Trigonal TaSi4C2Ge3 from first principles

TaSi4C2Ge3 was built from SnSi4C2Ge3 (R3m; itself made from SiGe by substitution) by replacing Sn by Ta.

How was it computed?
Structure relaxed by rev-vdW-DF2 in the program VASP.

Computing times, on virtual CPUs of a shared server
Method | k-points | One run
rev-vdW-DF2 (VASP) | 11×11×11 | 3 min on 12 CPUs
r2SCAN (VASP) | 11×11×11 | 11 min on 8 CPUs
One run is the wall time to compute the 10-atom cell from scratch, at fixed geometry with those k-points, plus any analysis of its bands, orbitals and charges, which differs between methods.

An atom moved by 1.1 Å as the cell relaxed, so its bonds may not be those that it was built with. A machine-learned potential finds that this structure, once disturbed, distorts and gains at least 94 meV per atom. The density of states is a broadened average over interpolated bands, and can be 20% or more from the value at the Fermi level itself. The formation energy's elemental references include diamond-cubic C.

Where are the atoms?
The crystal is trigonal, R3m (No. 160, hexagonal axes), with a = 3.059 Å, c = 59.655 Å. Its sites are C 3a (0, 0, 0.2614), 3a (0, 0, 0.0420); Si 3a (0, 0, 0.0107), 3a (0, 0, 0.5904), 3a (0, 0, 0.8107), 3a (0, 0, 0.3867); Ge 3a (0, 0, 0.6453), 3a (0, 0, 0.8521), 3a (0, 0, 0.4288); Ta 3a (0, 0, 0.2218).

What does the calculation predict?
Method | Formation energy (eV/atom) | Volume per atom (Å³) | Density of states at E_F (states/eV per atom)
rev-vdW-DF2 | 0.253 | 16.12 | 0.35

It has no band gap in rev-vdW-DF2.

What is known of its stability?
In rev-vdW-DF2 it is unstable against its elements.